NbMo2CrN4 (P3m1)

NbMo2CrN4 was built from HfMo2CrN4 (P3m1; itself made from MoN by substitution) by replacing Hf by Nb.

Method
VASP relaxed the cell in r2SCAN, with PBE PAW potentials (N, Cr, Nb_sv, Mo_sv), a 520 eV cutoff, Gaussian smearing of 0.1 eV. A copy was also relaxed with PBEsol (VASP) and the machine-learned potential MACE-MPA-0.

Computing times, on virtual CPUs of a shared Intel Xeon server
Method | k-points | One run
r2SCAN (VASP) | 14×14×3 | not given
PBEsol (VASP) | 14×14×3 | not given
v2-sregTM (VASP) | 14×14×3 | not given
SCAN (VASP) | 14×14×3 | not given
MACE-MPA-0 | n/a | under 1 s on 1 CPU
PBEsol+DMFT (w2dynamics) | 18×18×4 | 23 min on 16 CPUs
One run is the wall time to compute the 8-atom cell from scratch, at fixed geometry with those k-points, plus any analysis of its bands, orbitals and charges, which differs between methods. DMFT's k-points and times are for primitive cells, which can have fewer atoms, and one run covers its bands and all the iterations of its loop.

A machine-learned potential finds that this structure, once disturbed, distorts and gains at least 6 meV per atom. The properties listed below are for a state with no moment on Cr. Optical values are for the mean permittivity over polarisations, from direct transitions, broadened by 0.1 eV or more, and lack excitons, local fields and phonons. They have a k-mesh of their own (20×20×4), which can leave them a few per cent off. Free electrons have Gaussian fillings of 0.2 eV here, and an assumed damping of 0.1 eV. In tests on known metals, the reflectance of orange or red light was typically 5 points off, but up to 30 in coloured ones such as copper and gold. In tests on known crystals, the index and extinction at 193 nm were typically 0.1 off, and at times 0.6. The density of states is a broadened average over interpolated bands, and can be 20% or more from the value at the Fermi level itself.

Structure
The crystal is trigonal (P3m1). Its primitive cell in POSCAR format:
NbMo2CrN4
1.0
2.8472 0 0
-1.4236 2.4658 0
0 0 11.1155
N Cr Mo Nb
4 1 2 1
Direct
0.6667 0.3333 0.1255
0.3333 0.6667 0.3903
0.6667 0.3333 0.613
0.3333 0.6667 0.8698
0 0 0.5035
0 0 0.9975
0 0 0.7417
0 0 0.2588

Properties
Property | r2SCAN | PBEsol | MACE-MPA-0
Formation energy (eV/atom) | −0.647 | −0.774 | −0.525
Volume per atom (Å³) | 9.75 | 9.54 | 9.89
Reflectance at 589 nm (%) | 56.8 | 57.1 | n/a
Refractive index at 589 nm | 2.61 | 2.71 | n/a
Extinction coefficient at 193 nm | 1.64 | 1.77 | n/a
Bulk modulus (GPa) | n/a | n/a | 371
Density of states at E_F (states/eV per atom) | 0.53 | 0.53 | n/a

It has no band gap in r2SCAN, and the states at the Fermi level are mainly Cr d and Mo d. Dynamical mean-field theory (PBEsol+DMFT in w2dynamics; U = 5.7 eV and J = 0.7 eV on Cr d; U = 3.7 eV and J = 0.53 eV on Mo d; U = 3.1 eV and J = 0.48 eV on Nb d; a static U of 6 eV on N p) describes the paramagnet at 600 K. Such results depend on U and J, and some true Mott insulators stay metals. The paramagnet is a bad metal, in which d electrons of Cr scatter too strongly to form quasiparticles, so it has no mass enhancement. It has unscreened d moments of up to 1.8 μB.

Stability
At 0 K, MACE-MPA-0 finds it unstable, with imaginary vibration in a supercell of 32 atoms (down to 38i cm⁻¹).